KMnSbO4 (R-3)

The starting structure is that of KNiAsO4 (R-3), with Ni replaced by Mn, and As replaced by Sb.

VASP relaxed the atoms and the lattice in PBE+U, with PBE PAW potentials (O, K_sv, Mn_pv, Sb), a 520 eV cutoff, Gaussian smearing of 0.05 eV, U = 3.9 eV on Mn d and 5×5×5 k-points along the computed cell's own vectors. r2SCAN was run once at that geometry, with no U, from the same starting spins. The spins are collinear and spin–orbit coupling is left out, so no moment has an orbital part. An atom's moment is the part within a sphere round it, so the atoms' moments needn't add up to the cell's. In a test, such moments on V to Ni lay typically 0.2 to 0.4 μB from measured ordered moments. In a test, a search of spin orders like the one below ended with antiparallel spins for three in four known antiferromagnets, and with parallel ones for seven in eight ferromagnets.

Computing times, on virtual CPUs of a shared server
Method | k-points | Work | Runs | Total CPU time
PBE+U (VASP) | 5×5×5 | 1 cell of 14 atoms, relaxed | 7 | 4.6 h
r2SCAN (VASP) | 5×5×5 | 1 cell of 14 atoms, fixed geometry | 1 | 27 min
A total includes any relaxation, mostly from another method's geometry, and further runs for band edges, spin states, other properties or references, whose cells and meshes can differ.

The PBE+U formation energy is against the pure elements, each relaxed by the same method but with no U on Mn. It includes the fitted corrections of Wang et al. (2021) that the Materials Project uses: −0.687 eV for each O and −1.668 eV for each Mn. In a test on known compounds, such values lay typically 0.05 eV per atom from measured enthalpies, and over 0.18 in one case of ten. It doesn't show whether the crystal is stable against other compounds.

Net spin moment of the 14-atom cell: PBE+U gives 0.00 μB, r2SCAN gives 0.00 μB
Formation energy: PBE+U gives −1.944 eV/atom
Volume: PBE+U gives 18.43 Å³ per atom

In PBE+U the state given has antiparallel spins that cancel, and a gap at the computed k-points. Its spins started with sizes of 5 μB on Mn. The crystal was first relaxed from a start with parallel spins, and two other patterns of signs were then tried at that geometry. The lower lay 31 meV per atom of Mn below the first state, so it was relaxed in its turn and is the one given. The first had parallel spins, with a net moment of 10.00 μB for this cell. An order that wasn't tried may lie lower. The relaxation kept the symmetry of the atoms and their starting spins. Any distortions of under 0.02 Å were then averaged out.

The crystal is trigonal (R-3). Its 14-atom cell in extended XYZ format, in Å:
14
Lattice="-5.4458 0 0 2.7229 -4.7162 0 2.7229 1.5721 10.0471" pbc="T T T"
O 0 -3.144 6.291
O 0 0 3.756
O -1.771 -3.158 1.25
O -1.826 0.045 1.25
O -0.874 -1.541 8.797
O 1.771 0.014 8.797
O 0.874 -1.603 1.25
O 1.826 -3.189 8.797
K 0 0 6.36
K 0 -3.144 3.687
Mn 2.723 -1.572 9.97
Mn -2.723 -1.572 0.078
Sb 0 0 1.87
Sb 0 -3.144 8.177

Spin moments in μB, in the same order of atoms:
PBE+U: 0.00 0.00 0.00 0.00 0.00 0.00 0.00 0.00 0.00 0.00 4.59 −4.59 0.00 0.00
r2SCAN: 0.00 0.00 0.00 0.00 0.00 0.00 0.00 0.00 0.00 0.00 4.50 −4.50 0.00 0.00